Crystal record: CsRbK2Ca4P4 (I4mm)

CsRbK2Ca4P4 was modelled from RbKCa2Sb2 (P4mm) by replacing 50% of the Rb by Cs in an ordered pattern, then replacing Sb by P.

Method
We optimised the atoms and lattice with plane-wave HSE06 in VASP, keeping the symmetry. We then ran TASK (VASP) on the result. For comparison we relaxed it with r2SCAN (VASP) and the machine-learned potential SevenNet-l3i5.

Computing times, on virtual CPUs of a shared Intel Xeon server
Method | k-points | One run
HSE06 (VASP) | 2×2×2 | 5.4 min on 4 CPUs
r2SCAN (VASP) | 4×4×4 | 4.1 min on 2 CPUs
TASK (VASP) | 4×4×4 | 23 min on 2 CPUs
SCAN0 (VASP) | 2×2×2 | 4.2 min on 4 CPUs
SevenNet-l3i5 | n/a | under 1 s on 1 CPU
One run is the wall time to compute the 12-atom cell from scratch, at fixed geometry with those k-points, plus any analysis of its bands, orbitals and charges, which differs between methods. Semilocal runs correct the energies, forces and stresses of HSE06 (VASP) for a coarse k-mesh, and a single run's time leaves them out.

The formation energy's elemental references include orthorhombic P. TASK is a meta-GGA for band gaps, whose exchange depends strongly on the kinetic energy density, with LDA correlation. The HSE06 k-mesh is coarse, which can put its gap about 0.05 eV off.

Structure
The crystal is tetragonal, I4mm (No. 107), with a = 7.145 Å, c = 15.429 Å. Its sites are K 4b (0, 1/2, 0.1286); Ca 8c (0.250, 0.250, 0.3171); Cs 2a (0, 0, 0.0070); Rb 2a (0, 0, 0.5043); P 2a (0, 0, 0.2293), 2a (0, 0, 0.7242), 4b (0, 1/2, 0.4091).

Properties
Property | Method and value
Band gap (eV) | HSE06 gives 2.21, r2SCAN gives 1.97, TASK gives 3.28
Formation energy (eV/atom) | HSE06 gives −0.849, r2SCAN gives −0.957, SevenNet-l3i5 gives −0.787
Volume per atom (Å³) | HSE06 gives 32.82, r2SCAN gives 32.79, SevenNet-l3i5 gives 33.04
Bulk modulus (GPa) | SevenNet-l3i5 gives 21
Harmonic-mean electron mass (m_e) | r2SCAN gives 0.313
Harmonic-mean hole mass (m_e) | r2SCAN gives 0.97

In HSE06 the gap is indirect; the valence edge is mainly P p.

Stability
At 0 K, SevenNet-l3i5 finds no imaginary vibration in a supercell of 48 atoms.